Relaxed structures: FeSi2

Films of FeSi2 with (101) faces were cut to different thicknesses. Each has the bulk's composition, and bare surfaces. The in-plane lattice was held at the bulk's, and all atoms relaxed.

The (101) surface of FeSi2 (P4/mmm), 4.8 Å film, relaxed in r2SCAN:
6
Lattice="5.7669 0 0 0 2.6799 0 0 0 16.4621" pbc="T T F"
Si 1.237 1.34 6.964
Si 3.526 1.34 6.958
Fe 5.244 0 7.657
Fe 2.559 0 8.805
Si 0.799 1.34 9.498
Si 4.277 1.34 9.504

The (101) surface of FeSi2 (P4/mmm), 4.8 Å film, relaxed in PBEsol:
6
Lattice="5.7655 0 0 0 2.6761 0 0 0 16.4621" pbc="T T F"
Si 1.236 1.338 6.96
Si 3.529 1.338 6.955
Fe 5.251 0 7.66
Fe 2.55 0 8.802
Si 0.799 1.338 9.502
Si 4.272 1.338 9.507

The (101) surface of FeSi2 (P4/mmm), 7.1 Å film, relaxed in r2SCAN:
9
Lattice="5.7669 0 0 0 2.6799 0 0 0 18.8415" pbc="T T F"
Si 0.604 1.34 6.609
Fe 4.666 0 7.143
Si 2.824 1.34 7.45
Si 5.111 1.34 8.936
Fe 3.28 0 9.421
Si 1.449 1.34 9.905
Si 3.735 1.34 11.391
Fe 1.893 0 11.698
Si 0.188 1.34 12.233

The (101) surface of FeSi2 (P4/mmm), 7.1 Å film, relaxed in PBEsol:
9
Lattice="5.7655 0 0 0 2.6761 0 0 0 18.8415" pbc="T T F"
Si 0.61 1.338 6.628
Fe 4.67 0 7.149
Si 2.829 1.338 7.449
Si 5.11 1.338 8.947
Fe 3.279 0 9.421
Si 1.448 1.338 9.894
Si 3.729 1.338 11.393
Fe 1.887 0 11.693
Si 0.183 1.338 12.214

The (101) surface of FeSi2 (P4/mmm), 9.5 Å film, relaxed in r2SCAN:
12
Lattice="5.7669 0 0 0 2.6799 0 0 0 21.221" pbc="T T F"
Si 0.62 1.34 6.585
Fe 4.7 0 7.171
Si 2.841 1.34 7.402
Si 5.129 1.34 8.942
Fe 3.239 0 9.391
Si 1.455 1.34 9.985
Si 3.86 1.34 11.236
Fe 2.077 0 11.83
Si 0.186 1.34 12.279
Si 2.475 1.34 13.819
Fe 0.616 0 14.05
Si 4.696 1.34 14.636

The (101) surface of FeSi2 (P4/mmm), 9.5 Å film, relaxed in PBEsol:
12
Lattice="5.7655 0 0 0 2.6761 0 0 0 21.221" pbc="T T F"
Si 0.626 1.338 6.601
Fe 4.704 0 7.179
Si 2.844 1.338 7.405
Si 5.129 1.338 8.954
Fe 3.235 0 9.389
Si 1.454 1.338 9.981
Si 3.861 1.338 11.24
Fe 2.08 0 11.832
Si 0.185 1.338 12.267
Si 2.471 1.338 13.816
Fe 0.61 0 14.042
Si 4.689 1.338 14.62

The (101) surface of FeSi2 (P4/mmm), 11.9 Å film, relaxed in r2SCAN:
15
Lattice="5.7669 0 0 0 2.6799 0 0 0 23.6004" pbc="T T F"
Si 0.606 1.34 6.59
Fe 4.68 0 7.171
Si 2.826 1.34 7.409
Si 5.129 1.34 8.93
Fe 3.255 0 9.417
Si 1.448 1.34 9.958
Si 3.874 1.34 11.248
Fe 2.036 0 11.8
Si 0.198 1.34 12.352
Si 2.625 1.34 13.643
Fe 0.817 0 14.183
Si 4.71 1.34 14.67
Si 1.246 1.34 16.191
Fe 5.159 0 16.429
Si 3.466 1.34 17.011

The (101) surface of FeSi2 (P4/mmm), 11.9 Å film, relaxed in PBEsol:
15
Lattice="5.7655 0 0 0 2.6761 0 0 0 23.6004" pbc="T T F"
Si 0.612 1.338 6.61
Fe 4.684 0 7.177
Si 2.829 1.338 7.419
Si 5.126 1.338 8.944
Fe 3.249 0 9.418
Si 1.443 1.338 9.957
Si 3.875 1.338 11.254
Fe 2.036 0 11.8
Si 0.196 1.338 12.346
Si 2.628 1.338 13.644
Fe 0.822 0 14.182
Si 4.71 1.338 14.657
Si 1.242 1.338 16.181
Fe 5.153 0 16.423
Si 3.459 1.338 16.991
